Relaxed structures: RuCo3GeSi3

In RuCo3GeSi3, every Co atom was replaced by Ni or Ir. Each began in the structure of RuCo3GeSi3, and the atoms and the lattice relaxed within its symmetry.

RuNi3GeSi3 (R3), relaxed in LDA (VASP):
{"group": "R3", "cell": {"a": 6.351, "c": 8.013}, "sites": [["Ge", "3a", 0, 0, 0.6592], ["Ni", "9b", 0.1041, 0.694, 0.552], ["Ru", "3a", 0, 0, 0.3533], ["Si", "9b", 0.0373, 0.263, 0.1105]]}

RuIr3GeSi3 (R3), relaxed in LDA (VASP):
{"group": "R3", "cell": {"a": 6.681, "c": 8.243}, "sites": [["Ge", "3a", 0, 0, 0.6545], ["Ir", "9b", 0.1075, 0.7086, 0.5539], ["Ru", "3a", 0, 0, 0.3405], ["Si", "9b", 0.0496, 0.2701, 0.1144]]}

RuIr3GeSi3 (R3), relaxed in r2SCAN (VASP):
{"group": "R3", "cell": {"a": 6.714, "c": 8.295}, "sites": [["Ge", "3a", 0, 0, 0.6551], ["Ir", "9b", 0.1078, 0.7094, 0.5541], ["Ru", "3a", 0, 0, 0.3405], ["Si", "9b", 0.0495, 0.2691, 0.1141]]}

RuIr3GeSi3 (R3), held on the lattice of RuCo3GeSi3, relaxed in PBEsol (Quantum ESPRESSO):
{"group": "R3", "cell": {"a": 6.348, "c": 7.924}, "sites": [["Ge", "3a", 0, 0, 0.6519], ["Ir", "9b", 0.1064, 0.7068, 0.5531], ["Ru", "3a", 0, 0, 0.342], ["Si", "9b", 0.0451, 0.2683, 0.1156]]}

RuIr3GeSi3 (R3), held on the lattice of RuCo3GeSi3, relaxed in LDA (VASP):
{"group": "R3", "cell": {"a": 6.324, "c": 7.889}, "sites": [["Ge", "3a", 0, 0, 0.6518], ["Ir", "9b", 0.1064, 0.7071, 0.5533], ["Ru", "3a", 0, 0, 0.3417], ["Si", "9b", 0.0451, 0.2683, 0.1155]]}

RuIr3GeSi3 (R3), held on the lattice of RuCo3GeSi3, relaxed in r2SCAN (VASP):
{"group": "R3", "cell": {"a": 6.364, "c": 7.972}, "sites": [["Ge", "3a", 0, 0, 0.6523], ["Ir", "9b", 0.1067, 0.7075, 0.5532], ["Ru", "3a", 0, 0, 0.3421], ["Si", "9b", 0.0451, 0.2672, 0.1153]]}
